Relaxed structures: CaSnSeO6

In CaSnSeO6, every Ca atom was replaced by Mg, Sr or Ba. Each began in the structure of CaSnSeO6, and the atoms and the lattice relaxed within its symmetry.

CaSnSeO6 (P312), relaxed in r2SCAN+D3(BJ) (our DFT code):
{"group": "P312", "cell": {"a": 5.109, "c": 4.961}, "sites": [["Ca", "1a", 0, 0, 0], ["O", "6l", 0.3874, 0.0359, 0.7109], ["Se", "1f", "2/3", "1/3", 0.5], ["Sn", "1d", "1/3", "2/3", 0.5]]}

CaSnSeO6 (P312), relaxed in PBEsol+D3(BJ) (SIESTA):
{"group": "P312", "cell": {"a": 5.17, "c": 4.895}, "sites": [["Ca", "1a", 0, 0, 0], ["O", "6l", 0.385, 0.0317, 0.7212], ["Se", "1f", "2/3", "1/3", 0.5], ["Sn", "1d", "1/3", "2/3", 0.5]]}

MgSnSeO6 (P312), relaxed in PBEsol (our DFT code):
{"group": "P312", "cell": {"a": 5.045, "c": 4.536}, "sites": [["Mg", "1a", 0, 0, 0], ["O", "6l", 0.3731, 0.0349, 0.7296], ["Se", "1f", "2/3", "1/3", 0.5], ["Sn", "1d", "1/3", "2/3", 0.5]]}

MgSnSeO6 (P312), relaxed in r2SCAN+D3(BJ) (our DFT code):
{"group": "P312", "cell": {"a": 5.02, "c": 4.495}, "sites": [["Mg", "1a", 0, 0, 0], ["O", "6l", 0.3725, 0.0351, 0.7294], ["Se", "1f", "2/3", "1/3", 0.5], ["Sn", "1d", "1/3", "2/3", 0.5]]}

MgSnSeO6 (P312), relaxed in PBEsol+D3(BJ) (SIESTA):
{"group": "P312", "cell": {"a": 5.093, "c": 4.479}, "sites": [["Mg", "1a", 0, 0, 0], ["O", "6l", 0.37, 0.0306, 0.7374], ["Se", "1f", "2/3", "1/3", 0.5], ["Sn", "1d", "1/3", "2/3", 0.5]]}

SrSnSeO6 (P312), relaxed in PBEsol (our DFT code):
{"group": "P312", "cell": {"a": 5.163, "c": 5.322}, "sites": [["O", "6l", 0.3937, 0.0357, 0.7001], ["Se", "1f", "2/3", "1/3", 0.5], ["Sn", "1d", "1/3", "2/3", 0.5], ["Sr", "1a", 0, 0, 0]]}

SrSnSeO6 (P312), relaxed in r2SCAN+D3(BJ) (our DFT code):
{"group": "P312", "cell": {"a": 5.146, "c": 5.316}, "sites": [["O", "6l", 0.3941, 0.0358, 0.6986], ["Se", "1f", "2/3", "1/3", 0.5], ["Sn", "1d", "1/3", "2/3", 0.5], ["Sr", "1a", 0, 0, 0]]}

SrSnSeO6 (P312), relaxed in PBEsol+D3(BJ) (SIESTA):
{"group": "P312", "cell": {"a": 5.207, "c": 5.255}, "sites": [["O", "6l", 0.3927, 0.0315, 0.7086], ["Se", "1f", "2/3", "1/3", 0.5], ["Sn", "1d", "1/3", "2/3", 0.5], ["Sr", "1a", 0, 0, 0]]}

BaSnSeO6 (P312), relaxed in PBEsol (our DFT code):
{"group": "P312", "cell": {"a": 5.195, "c": 5.701}, "sites": [["Ba", "1a", 0, 0, 0], ["O", "6l", 0.399, 0.0356, 0.6883], ["Se", "1f", "2/3", "1/3", 0.5], ["Sn", "1d", "1/3", "2/3", 0.5]]}

BaSnSeO6 (P312), relaxed in r2SCAN+D3(BJ) (our DFT code):
{"group": "P312", "cell": {"a": 5.177, "c": 5.727}, "sites": [["Ba", "1a", 0, 0, 0], ["O", "6l", 0.3994, 0.0356, 0.6858], ["Se", "1f", "2/3", "1/3", 0.5], ["Sn", "1d", "1/3", "2/3", 0.5]]}

BaSnSeO6 (P312), relaxed in PBEsol+D3(BJ) (SIESTA):
{"group": "P312", "cell": {"a": 5.24, "c": 5.634}, "sites": [["Ba", "1a", 0, 0, 0], ["O", "6l", 0.3987, 0.0313, 0.6965], ["Se", "1f", "2/3", "1/3", 0.5], ["Sn", "1d", "1/3", "2/3", 0.5]]}

SrSnSeO6 (P312), held on the lattice of CaSnSeO6, relaxed in r2SCAN (our DFT code):
{"group": "P312", "cell": {"a": 5.119, "c": 5.001}, "sites": [["O", "6l", 0.3964, 0.0359, 0.7092], ["Se", "1f", "2/3", "1/3", 0.5], ["Sn", "1d", "1/3", "2/3", 0.5], ["Sr", "1a", 0, 0, 0]]}

SrSnSeO6 (P312), held on the lattice of CaSnSeO6, relaxed in PBEsol (our DFT code):
{"group": "P312", "cell": {"a": 5.126, "c": 4.985}, "sites": [["O", "6l", 0.3958, 0.0358, 0.7116], ["Se", "1f", "2/3", "1/3", 0.5], ["Sn", "1d", "1/3", "2/3", 0.5], ["Sr", "1a", 0, 0, 0]]}

SrSnSeO6 (P312), held on the lattice of CaSnSeO6, relaxed in r2SCAN+D3(BJ) (our DFT code):
{"group": "P312", "cell": {"a": 5.109, "c": 4.961}, "sites": [["O", "6l", 0.3966, 0.0359, 0.7107], ["Se", "1f", "2/3", "1/3", 0.5], ["Sn", "1d", "1/3", "2/3", 0.5], ["Sr", "1a", 0, 0, 0]]}

SrSnSeO6 (P312), held on the lattice of CaSnSeO6, relaxed in PBEsol+D3(BJ) (SIESTA):
{"group": "P312", "cell": {"a": 5.17, "c": 4.895}, "sites": [["O", "6l", 0.396, 0.0319, 0.7214], ["Se", "1f", "2/3", "1/3", 0.5], ["Sn", "1d", "1/3", "2/3", 0.5], ["Sr", "1a", 0, 0, 0]]}
